Relaxed structures: Pd2InAl

The outermost plane of Al on both faces of a (110) film of Pd2InAl was replaced by Zn, Ga or Hf. The film has 16 atoms in its cell. They relaxed, at the in-plane lattice that an earlier step gave it.

A (110) film of Pd2InAl, about 9 Å thick, relaxed in PBEsol:
16
Lattice="6.6962 0 0 0 4.3191 0 0 0 19.4802" pbc="T T F"
In 0 0 6.318
Al 3.348 0 6.528
Pd 1.878 2.16 6.64
Pd 4.818 2.16 6.64
In 0 2.16 8.615
Al 3.348 2.16 8.649
Pd 1.87 0 8.735
Pd 4.827 0 8.735
Pd 1.87 2.16 10.745
Pd 4.827 2.16 10.745
Al 3.348 0 10.831
In 0 0 10.865
Pd 1.878 0 12.84
Pd 4.818 0 12.84
Al 3.348 2.16 12.953
In 0 2.16 13.162

A (110) film of Pd2InAl, about 9 Å thick, relaxed in r2SCAN:
16
Lattice="6.6962 0 0 0 4.3191 0 0 0 19.4802" pbc="T T F"
In 0 0 6.262
Al 3.348 0 6.522
Pd 1.876 2.16 6.605
Pd 4.82 2.16 6.605
In 0 2.16 8.595
Al 3.348 2.16 8.631
Pd 1.867 0 8.732
Pd 4.83 0 8.732
Pd 1.867 2.16 10.748
Pd 4.83 2.16 10.748
Al 3.348 0 10.849
In 0 0 10.885
Pd 1.876 0 12.875
Pd 4.82 0 12.875
Al 3.348 2.16 12.958
In 0 2.16 13.218

A (110) film of Pd2InAl, about 9 Å thick, with Zn for the outermost Al, relaxed in PBEsol:
16
Lattice="6.6962 0 0 0 4.3191 0 0 0 19.8444" pbc="T T F"
In 0 0 6.484
Zn 3.348 0 6.667
Pd 1.817 2.16 6.836
Pd 4.879 2.16 6.836
In 0 2.16 8.813
Al 3.348 2.16 8.794
Pd 1.866 0 8.939
Pd 4.83 0 8.939
Pd 1.866 2.16 10.905
Pd 4.83 2.16 10.905
In 0 0 11.032
Al 3.348 0 11.05
Pd 1.817 0 13.009
Pd 4.879 0 13.009
Zn 3.348 2.16 13.177
In 0 2.16 13.36

A (110) film of Pd2InAl, about 9 Å thick, with Zn for the outermost Al, relaxed in r2SCAN:
16
Lattice="6.6962 0 0 0 4.3191 0 0 0 19.8444" pbc="T T F"
In 0 0 6.419
Zn 3.348 0 6.653
Pd 1.813 2.16 6.798
Pd 4.884 2.16 6.798
In 0 2.16 8.795
Al 3.348 2.16 8.777
Pd 1.865 0 8.935
Pd 4.831 0 8.935
Pd 1.865 2.16 10.909
Pd 4.831 2.16 10.909
In 0 0 11.049
Al 3.348 0 11.067
Pd 1.813 0 13.046
Pd 4.884 0 13.046
Zn 3.348 2.16 13.191
In 0 2.16 13.425

A (110) film of Pd2InAl, about 9 Å thick, with Ga for the outermost Al, relaxed in PBEsol:
16
Lattice="6.6962 0 0 0 4.3191 0 0 0 19.8444" pbc="T T F"
In 0 0 6.509
Ga 3.348 0 6.646
Pd 1.873 2.16 6.824
Pd 4.823 2.16 6.824
In 0 2.16 8.801
Al 3.348 2.16 8.835
Pd 1.869 0 8.918
Pd 4.827 0 8.918
Pd 1.869 2.16 10.926
Pd 4.827 2.16 10.926
In 0 0 11.044
Al 3.348 0 11.009
Pd 1.873 0 13.02
Pd 4.823 0 13.02
Ga 3.348 2.16 13.199
In 0 2.16 13.335

A (110) film of Pd2InAl, about 9 Å thick, with Ga for the outermost Al, relaxed in r2SCAN:
16
Lattice="6.6962 0 0 0 4.3191 0 0 0 19.8444" pbc="T T F"
In 0 0 6.464
Ga 3.348 0 6.63
Pd 1.869 2.16 6.792
Pd 4.827 2.16 6.792
In 0 2.16 8.785
Al 3.348 2.16 8.819
Pd 1.87 0 8.915
Pd 4.826 0 8.915
Pd 1.87 2.16 10.929
Pd 4.826 2.16 10.929
Al 3.348 0 11.025
In 0 0 11.059
Pd 1.869 0 13.052
Pd 4.827 0 13.052
Ga 3.348 2.16 13.215
In 0 2.16 13.381

A (110) film of Pd2InAl, about 9 Å thick, with Hf for the outermost Al, relaxed in PBEsol:
16
Lattice="6.6962 0 0 0 4.3191 0 0 0 19.8444" pbc="T T F"
In 0 0 6.336
Hf 3.348 0 6.545
Pd 1.759 2.16 6.795
Pd 4.937 2.16 6.795
In 0 2.16 8.844
Al 3.348 2.16 8.818
Pd 1.899 0 8.86
Pd 4.797 0 8.86
In 0 0 11
Al 3.348 0 11.026
Pd 1.899 2.16 10.985
Pd 4.797 2.16 10.985
Pd 1.759 0 13.049
Pd 4.937 0 13.049
Hf 3.348 2.16 13.299
In 0 2.16 13.508

A (110) film of Pd2InAl, about 9 Å thick, with Hf for the outermost Al, relaxed in r2SCAN:
16
Lattice="6.6962 0 0 0 4.3191 0 0 0 19.8444" pbc="T T F"
In 0 0 6.256
Hf 3.348 0 6.522
Pd 1.754 2.16 6.762
Pd 4.942 2.16 6.762
In 0 2.16 8.829
Al 3.348 2.16 8.806
Pd 1.897 0 8.857
Pd 4.799 0 8.857
In 0 0 11.015
Al 3.348 0 11.038
Pd 1.897 2.16 10.988
Pd 4.799 2.16 10.988
Pd 1.754 0 13.082
Pd 4.942 0 13.082
Hf 3.348 2.16 13.322
In 0 2.16 13.588
